Trigonal Rb2CrGe3O9 from first principles

The starting structure is that of K2TiSi3O9 (R3), with Ti replaced by Cr, Si replaced by Ge, and K replaced by Rb.

Method
VASP relaxed the atoms and the lattice in PBE+U, with PBE PAW potentials (O, Cr_pv, Ge_d, Rb_sv), a 520 eV cutoff, Gaussian smearing of 0.05 eV, U = 3.7 eV on Cr d and 3×3×3 k-points along the computed cell's own vectors. r2SCAN was run once at that geometry, with no U, from the same starting spins. Its potential for Cr has the 3p shell in the core. The spins are collinear and spin–orbit coupling is left out, so no moment has an orbital part. An atom's moment is the part within a sphere round it, so the atoms' moments needn't add up to the cell's. In a test, such moments on V to Ni lay typically 0.2 to 0.4 μB from measured ordered moments. In a test, a search of spin orders like the one below ended with antiparallel spins for three in four known antiferromagnets, and with parallel ones for seven in eight ferromagnets.

Computing times, on virtual CPUs of a shared server
Method | k-points | Work | Runs | Total CPU time
PBE+U (VASP) | 3×3×3 | 1 cell of 30 atoms, relaxed | 4 | 72 min
r2SCAN (VASP) | 3×3×3 | 1 cell of 30 atoms, fixed geometry | 1 | 59 min
A total includes any relaxation, mostly from another method's geometry, and further runs for band edges, spin states, other properties or references, whose cells and meshes can differ.

The PBE+U formation energy is against the pure elements, each relaxed by the same method but with no U on Cr. It includes the fitted corrections of Wang et al. (2021) that the Materials Project uses: −0.687 eV for each O and −1.999 eV for each Cr. In a test on known compounds, such values lay typically 0.05 eV per atom from measured enthalpies, and over 0.18 in one case of ten. It doesn't show whether the crystal is stable against other compounds.

Structure
The crystal is trigonal, R3 (No. 146, hexagonal axes), with a = 10.360 Å, c = 16.078 Å. These and the sites are of the conventional cell, and the computed one has 30 atoms.

Element | Site | Position | Spin moment in PBE+U (μB) | Spin moment in r2SCAN (μB)
O | 9b | 0.1703, 0.1134, 0.1530 | −0.02 | −0.01
O | 9b | 0.0662, 0.6500, 0.1012 | 0.00 | 0.00
O | 9b | 0.6649, 0.0430, 0.2713 | 0.00 | 0.00
O | 9b | 0.1759, 0.0728, 0.6636 | −0.03 | −0.02
O | 9b | 0.4890, 0.2345, 0.1394 | −0.03 | −0.02
O | 9b | 0.0497, 0.1741, 0.2963 | −0.03 | −0.03
Cr | 3a | 0, 0, 0.2266 | 2.10 | 2.04
Cr | 3a | 0, 0, 0.7375 | 2.12 | 2.06
Ge | 9b | 0.3467, 0.2713, 0.1652 | 0.01 | 0.01
Ge | 9b | 0.2224, 0.3179, 0.3316 | 0.01 | 0.01
Rb | 9b | 0.0025, 0.2309, 0.0071 | 0.00 | 0.00
Rb | 3a | 0, 0, 0.5062 | 0.00 | 0.00

Results
Net spin moment of the 30-atom cell: PBE+U gives 4.00 μB, r2SCAN gives 3.99 μB
Formation energy: PBE+U gives −2.117 eV/atom
Volume: PBE+U gives 16.61 Å³ per atom

In PBE+U the state given has parallel spins, and a gap at the computed k-points. Its spins started with sizes of 4 μB on Cr. The crystal was first relaxed from a start with parallel spins, and one other pattern of signs was then tried at that geometry. The first state is the one given. The other had antiparallel spins that cancel, and lay 1 meV per atom of Cr above it. So small a difference leaves the true order open. The relaxation kept the symmetry of the atoms and their starting spins. Any distortions of under 0.02 Å were then averaged out.